Relaxed structures: HfAsP

Films of HfAsP with (100) faces were cut to different thicknesses. Each has the bulk's composition, and bare surfaces. Indices refer to the conventional cell of the ordered crystal (P4/nmm). The in-plane lattice was held at the bulk's, and all atoms relaxed.

The (100) surface of HfAsP (P4/nmm), 3.6 Å film, relaxed in r2SCAN:
6
Lattice="3.6204 0 0 0 7.9872 0 0 0 14.7914" pbc="T T F"
P 0 0.338 5.869
As 1.81 4.227 6.544
Hf 1.81 1.456 7.124
Hf 0 6.531 7.668
As 0 3.761 8.248
P 1.81 7.649 8.923

The (100) surface of HfAsP (P4/nmm), 3.6 Å film, relaxed in PBEsol:
6
Lattice="3.5818 0 0 0 7.9254 0 0 0 14.7914" pbc="T T F"
P 0 0.343 5.874
As 1.791 4.212 6.539
Hf 1.791 1.458 7.148
Hf 0 6.467 7.644
As 0 3.713 8.252
P 1.791 7.583 8.918

The (100) surface of HfAsP (P4/nmm), 7.2 Å film, relaxed in r2SCAN:
12
Lattice="3.6204 0 0 0 7.9872 0 0 0 18.3741" pbc="T T F"
P 0 0.098 6.366
As 1.81 4.674 6.482
Hf 1.81 1.917 6.713
Hf 0 5.946 8.163
As 0 3.111 8.283
P 1.81 7.98 8.376
P 0 0.007 9.998
As 1.81 4.876 10.091
Hf 1.81 2.041 10.211
Hf 0 6.071 11.661
As 0 3.313 11.892
P 1.81 7.889 12.008

The (100) surface of HfAsP (P4/nmm), 7.2 Å film, relaxed in PBEsol:
12
Lattice="3.5818 0 0 0 7.9254 0 0 0 18.3741" pbc="T T F"
P 0 0.083 6.453
As 1.791 4.663 6.517
Hf 1.791 1.934 6.71
Hf 0 5.913 8.209
As 0 3.11 8.289
P 1.791 7.922 8.355
P 0 0.003 10.019
As 1.791 4.815 10.085
Hf 1.791 2.013 10.165
Hf 0 5.991 11.664
As 0 3.262 11.857
P 1.791 7.842 11.921

The (100) surface of HfAsP (P4/nmm), 10.7 Å film, relaxed in r2SCAN:
18
Lattice="3.6204 0 0 0 7.9872 0 0 0 21.9568" pbc="T T F"
P 0 7.98 6.371
As 1.81 4.596 6.485
Hf 1.81 1.832 6.685
As 0 3.018 8.225
Hf 0 5.846 8.174
P 1.81 7.892 8.329
P 0 7.928 9.969
Hf 1.81 1.996 10.131
As 1.81 4.903 10.073
Hf 0 5.991 11.825
As 0 3.084 11.884
P 1.81 0.06 11.988
P 0 0.096 13.628
As 1.81 4.97 13.731
Hf 1.81 2.141 13.783
Hf 0 6.155 15.271
As 0 3.391 15.472
P 1.81 0.008 15.586

The (100) surface of HfAsP (P4/nmm), 10.7 Å film, relaxed in PBEsol:
18
Lattice="3.5818 0 0 0 7.9254 0 0 0 21.9568" pbc="T T F"
As 1.791 4.59 6.539
P 0 7.92 6.468
Hf 1.791 1.857 6.708
Hf 0 5.829 8.239
As 0 3.038 8.258
P 1.791 7.846 8.339
P 0 7.878 10.004
Hf 1.791 1.974 10.124
As 1.791 4.847 10.093
Hf 0 5.951 11.832
As 0 3.078 11.864
P 1.791 0.048 11.953
P 0 0.079 13.618
Hf 1.791 2.096 13.718
As 1.791 4.888 13.699
Hf 0 6.068 15.249
As 0 3.335 15.418
P 1.791 0.005 15.489

The (100) surface of HfAsP (P4/nmm), 14.3 Å film, relaxed in r2SCAN:
24
Lattice="3.6204 0 0 0 7.9872 0 0 0 25.5395" pbc="T T F"
P 0 7.94 6.359
As 1.81 4.561 6.451
Hf 1.81 1.806 6.676
As 0 2.985 8.216
Hf 0 5.805 8.15
P 1.81 7.851 8.29
As 1.81 4.863 10.039
P 0 7.889 9.966
Hf 1.81 1.947 10.106
As 0 3.033 11.845
Hf 0 5.905 11.823
P 1.81 7.967 11.954
P 0 0.02 13.585
Hf 1.81 2.082 13.716
As 1.81 4.955 13.695
Hf 0 6.04 15.434
As 0 3.124 15.501
P 1.81 0.098 15.574
P 0 0.136 17.25
As 1.81 5.002 17.323
Hf 1.81 2.182 17.39
Hf 0 6.182 18.864
As 0 3.426 19.088
P 1.81 0.048 19.181

The (100) surface of HfAsP (P4/nmm), 14.3 Å film, relaxed in PBEsol:
24
Lattice="3.5818 0 0 0 7.9254 0 0 0 25.5395" pbc="T T F"
As 1.791 4.55 6.532
P 0 7.872 6.465
Hf 1.791 1.819 6.717
Hf 0 5.787 8.233
As 0 3.006 8.262
P 1.791 7.806 8.325
P 0 7.842 10.014
Hf 1.791 1.93 10.124
As 1.791 4.812 10.085
Hf 0 5.882 11.847
As 0 3.03 11.854
P 1.791 7.908 11.943
P 0 0.018 13.597
Hf 1.791 2.043 13.693
As 1.791 4.895 13.686
Hf 0 5.996 15.416
P 1.791 0.084 15.525
As 0 3.114 15.455
P 0 0.12 17.214
Hf 1.791 2.138 17.307
As 1.791 4.919 17.277
Hf 0 6.107 18.823
As 0 3.376 19.008
P 1.791 0.054 19.074
